TaNb2Sb3 (Imm2)

This crystal was built from TaNb2P3 (Imm2; itself made from NbP by substitution) by replacing P by Sb.

How was it computed?
We optimised the atoms and lattice with plane-wave r2SCAN in our DFT code, keeping the symmetry. For comparison we relaxed it with PBEsol (our DFT code) and the machine-learned potential SevenNet-l3i5+D3(BJ).

Computing times, on virtual CPUs of a shared Intel Xeon server
Method | k-points | One run
r2SCAN (our DFT code) | 7×7×7 | 5.3 min on 4 CPUs
PBEsol (our DFT code) | 7×7×7 | 4.1 min on 2 CPUs
OFR2 (VASP) | 7×7×7 | not given
r2SCAN+rVV10 (our DFT code) | 7×7×7 | 4 min on 2 CPUs
HISS (our DFT code) | 4×4×4 | 5.4 min on 8 CPUs
HSE06 (VASP) | 4×4×4 | not given
SevenNet-l3i5+D3(BJ) | n/a | under 1 s on 1 CPU
One run is the wall time to compute the 12-atom cell from scratch, at fixed geometry with those k-points, plus any analysis of its bands, orbitals and charges, which differs between methods. Semilocal runs correct the energies, forces and stresses of HISS (our DFT code) for a coarse k-mesh, and a single run's time leaves them out.

Where are the atoms?
{"space_group": "Imm2 (No. 44)", "abc_angstrom": [3.724, 3.724, 36.72], "angles": [90, 90, 90], "sites": [["Sb", "2a", 0, 0, 0.0269], ["Sb", "2b", 0.5, 0, 0.1102], ["Sb", "2a", 0, 0, 0.6937], ["Sb", "2b", 0, 0.5, 0.2772], ["Sb", "2a", 0, 0, 0.3606], ["Sb", "2b", 0.5, 0, 0.4439], ["Nb", "2a", 0, 0, 0.1668], ["Nb", "2a", 0, 0, 0.834], ["Nb", "2b", 0.5, 0, 0.2505], ["Nb", "2b", 0, 0.5, 0.4175], ["Ta", "2b", 0, 0.5, 0.0834], ["Ta", "2a", 0, 0, 0.5005]]}

What does the calculation predict?
Formation energy (eV/atom): r2SCAN gives −0.149, PBEsol gives −0.150, SevenNet-l3i5+D3(BJ) gives −0.132
Volume per atom (Å³): r2SCAN gives 21.22, PBEsol gives 20.68, SevenNet-l3i5+D3(BJ) gives 20.46
Bulk modulus (GPa): SevenNet-l3i5+D3(BJ) gives 126
Highest TO phonon at Γ (cm⁻¹): r2SCAN gives 234, PBEsol gives 244, SevenNet-l3i5+D3(BJ) gives 230

It has no band gap in r2SCAN.

What is known of its stability?
At 0 K, r2SCAN finds no imaginary vibration at the zone centre, though SevenNet-l3i5+D3(BJ) finds a vibration that is very soft or unstable.